Computed properties of Hf4TiV (Amm2)

Hf4TiV was modelled from Ti5W (Cmmm) by replacing 80% of the Ti by Hf in an ordered pattern, then replacing W by V.

We optimised the atoms and lattice with plane-wave r2SCAN in our DFT code, keeping the symmetry. We then ran the hybrid HSE06 (our DFT code) on the result. For comparison we relaxed it with PBEsol (our DFT code).

Computing times, on virtual CPUs of a shared AMD EPYC server
Method | k-points | One run
r2SCAN (our DFT code) | 9×9×12 | 2.4 min on 8 CPUs
r2SCAN (VASP) | 9×9×12 | not given
PBEsol (our DFT code) | 9×9×12 | 1.7 min on 4 CPUs
r2SCAN+rVV10 (VASP) | 9×9×12 | not given
HSE06 (our DFT code) | 7×7×10 | 3.8 min on 16 CPUs
One run is the wall time to compute the 6-atom cell from scratch, at fixed geometry with those k-points, plus any analysis of its bands, orbitals and charges, which differs between methods.

A machine-learned potential finds that this structure, once disturbed, distorts and gains at least 21 meV per atom. r2SCAN tends to overstate a metal's moments. HSE06 tends to make a metal's bands too wide and its moments too large, so a GGA is often nearer to measurement. The density of states is a broadened average over interpolated bands, and can be 20% or more from the value at the Fermi level itself. Bulk Hf4TiV was computed with parallel spins. At its relaxed geometry under PBEsol, the lower of two antiparallel starts ends within 15 meV per magnetic atom, so the true order is left open. That test may not hold for r2SCAN, which finds much larger moments.

Property | Method and value
Formation energy (eV/atom) | r2SCAN gives 0.083, PBEsol gives 0.139
Spin moment per atom (μB) | r2SCAN gives 0.50, HSE06 gives 0.62, PBEsol gives 0.31
Volume per atom (Å³) | r2SCAN gives 20.37, PBEsol gives 19.42
Density of states at E_F (states/eV per atom) | r2SCAN gives 1.12, HSE06 gives 0.71, PBEsol gives 1.50

It has no band gap in r2SCAN, and the states at the Fermi level are mainly Hf d and Ti d. It has none in HSE06 either.

At 0 K, the machine-learned potential PET-OMat-S finds it unstable, with imaginary vibration at the zone centre (down to 41i cm⁻¹). In r2SCAN it is unstable against its elements.

The crystal is orthorhombic (Amm2). Its primitive cell in extended XYZ format, in Å:
6
Lattice="2.4377 -7.561 0 2.4377 7.561 0 0 0 3.315" pbc="T T T"
Hf 2.438 7.52 0
Hf 2.438 -2.214 0
Hf 2.438 2.234 0
Hf 2.438 -4.807 1.658
Ti 2.438 4.818 1.658
V 2.438 0.01 1.658